Relaxed structures: Ge8Si7C

A uniaxial stress strained Ge8Si7C along [001]. Positive strain is tensile. Indices refer to the conventional cell of the ordered crystal (Cm). The atoms and the rest of the lattice relaxed, so that the only stress is the imposed one.

Ge8Si7C (Cm), -0.8% uniaxial strain along [001], relaxed in LDA (GPAW):
{"group": "Cm", "cell": {"a": 12.601, "b": 3.817, "c": 13.103, "beta": 100.25}, "sites": [["C", "2a", 0.1233, 0.5, 0.4319], ["Ge", "2a", 0.0565, 0.5, 0.5623], ["Ge", "2a", 0.0665, 0, 0.8419], ["Ge", "2a", 0.119, 0, 0.6707], ["Ge", "2a", 0.3131, 0, 0.7092], ["Ge", "2a", 0.3166, 0.5, 0.9743], ["Ge", "2a", 0.3211, 0, 0.2254], ["Ge", "2a", 0.3742, 0.5, 0.8107], ["Ge", "2a", 0.3829, 0.5, 0.3289], ["Si", "2a", 0.07, 0.5, 0.1049], ["Si", "2a", 0.0777, 0, 0.3676], ["Si", "2a", 0.1274, 0.5, 0.9434], ["Si", "2a", 0.1294, 0, 0.2024], ["Si", "2a", 0.2777, 0.5, 0.464], ["Si", "2a", 0.3607, 0, 0.5442], ["Si", "2a", 0.3841, 0, 0.0681]]}

Ge8Si7C (Cm), -1.6% uniaxial strain along [001], relaxed in LDA (GPAW):
{"group": "Cm", "cell": {"a": 12.617, "b": 3.829, "c": 12.997, "beta": 100.33}, "sites": [["C", "2a", 0.1232, 0.5, 0.4315], ["Ge", "2a", 0.0561, 0.5, 0.5622], ["Ge", "2a", 0.0663, 0, 0.842], ["Ge", "2a", 0.1187, 0, 0.6703], ["Ge", "2a", 0.3127, 0, 0.7093], ["Ge", "2a", 0.3165, 0.5, 0.9748], ["Ge", "2a", 0.3213, 0, 0.226], ["Ge", "2a", 0.3742, 0.5, 0.8104], ["Ge", "2a", 0.3835, 0.5, 0.3291], ["Si", "2a", 0.0701, 0.5, 0.1052], ["Si", "2a", 0.078, 0, 0.368], ["Si", "2a", 0.1275, 0.5, 0.9432], ["Si", "2a", 0.1298, 0, 0.2023], ["Si", "2a", 0.2773, 0.5, 0.4642], ["Si", "2a", 0.3604, 0, 0.5435], ["Si", "2a", 0.3844, 0, 0.068]]}

Ge8Si7C (Cm), -2.4% uniaxial strain along [001], relaxed in LDA (GPAW):
{"group": "Cm", "cell": {"a": 12.633, "b": 3.841, "c": 12.891, "beta": 100.42}, "sites": [["C", "2a", 0.1231, 0.5, 0.4311], ["Ge", "2a", 0.0557, 0.5, 0.5621], ["Ge", "2a", 0.0662, 0, 0.8422], ["Ge", "2a", 0.1185, 0, 0.6699], ["Ge", "2a", 0.3122, 0, 0.7095], ["Ge", "2a", 0.3164, 0.5, 0.9752], ["Ge", "2a", 0.3215, 0, 0.2266], ["Ge", "2a", 0.3742, 0.5, 0.8101], ["Ge", "2a", 0.3842, 0.5, 0.3294], ["Si", "2a", 0.0702, 0.5, 0.1055], ["Si", "2a", 0.0785, 0, 0.3684], ["Si", "2a", 0.1276, 0.5, 0.9429], ["Si", "2a", 0.1302, 0, 0.2022], ["Si", "2a", 0.2768, 0.5, 0.4643], ["Si", "2a", 0.36, 0, 0.5427], ["Si", "2a", 0.3847, 0, 0.0678]]}

Ge8Si7C (Cm), -2.4% uniaxial strain along [001], other dimensions held, relaxed in LDA (GPAW):
{"group": "Cm", "cell": {"a": 12.576, "b": 3.805, "c": 12.891, "beta": 99.95}, "sites": [["C", "2a", 0.123, 0.5, 0.431], ["Ge", "2a", 0.0556, 0.5, 0.5623], ["Ge", "2a", 0.0662, 0, 0.8421], ["Ge", "2a", 0.1187, 0, 0.6701], ["Ge", "2a", 0.3124, 0, 0.7094], ["Ge", "2a", 0.3163, 0.5, 0.975], ["Ge", "2a", 0.3213, 0, 0.2264], ["Ge", "2a", 0.3744, 0.5, 0.8103], ["Ge", "2a", 0.3843, 0.5, 0.3293], ["Si", "2a", 0.0701, 0.5, 0.1054], ["Si", "2a", 0.0784, 0, 0.3684], ["Si", "2a", 0.1276, 0.5, 0.9431], ["Si", "2a", 0.1301, 0, 0.2024], ["Si", "2a", 0.2768, 0.5, 0.4641], ["Si", "2a", 0.3602, 0, 0.543], ["Si", "2a", 0.3848, 0, 0.0678]]}
